Relaxed structures: Pt2Ge

One point defect at a time was put into Pt2Ge: Ge vacancy (site 1 of 2); Pt vacancy (10-fold site). The perfect cell has 27 atoms. Its lattice was held, and the atoms relaxed.

A neutral Ge vacancy (site 1 of 2) in Pt2Ge (P31m), 27-atom cell, relaxed in PBEsol (GPAW):
{"group": "R3", "cell": {"a": 11.709, "c": 10.38}, "sites": [["Ge", "3a", 0, 0, 0.2986], ["Ge", "3a", 0, 0, 0.9453], ["Ge", "9b", 0.0027, 0.655, 0.3432], ["Ge", "9b", 0.006, 0.3479, 0.1669], ["Pt", "9b", 0.0754, 0.2122, 0.6728], ["Pt", "9b", 0.0772, 0.5199, 0.9846], ["Pt", "9b", 0.0948, 0.2291, 0.0216], ["Pt", "9b", 0.1721, 0.1047, 0.4864], ["Pt", "9b", 0.1933, 0.7461, 0.5089], ["Pt", "9b", 0.2049, 0.7628, 0.8455]]}

A neutral Pt vacancy (10-fold site) in Pt2Ge (P31m), 27-atom cell, relaxed in PBEsol (GPAW):
26
Lattice="-3.38 -5.8544 3.46 6.7601 0 3.46 -3.38 5.8544 3.46" pbc="T T T"
Ge -0.007 0.013 1.688
Pt -1.013 -1.621 3.457
Pt 1.91 0.067 3.457
Pt -0.943 1.634 3.454
Pt -2.207 -3.631 5.108
Pt 4.248 0.096 5.108
Pt -2.517 0.03 5.242
Pt 1.233 2.195 5.242
Pt -2.106 3.648 5.198
Pt 1.293 -2.24 5.276
Ge 0.017 -0.029 5.253
Ge 0.245 -3.933 6.921
Ge 3.284 -2.178 6.921
Ge -3.399 -1.966 6.886
Pt -4.862 0.002 6.903
Ge -3.416 1.983 6.862
Ge 3.402 1.961 6.886
Ge -0.01 3.95 6.862
Pt 2.429 4.212 6.903
Pt -0.984 -1.751 6.964
Pt 2.008 -0.023 6.964
Pt -0.986 1.707 6.986
Pt 1.316 -2.28 8.567
Ge -0.003 0.006 8.644
Pt -2.527 0.098 8.703
Pt 1.178 2.238 8.703
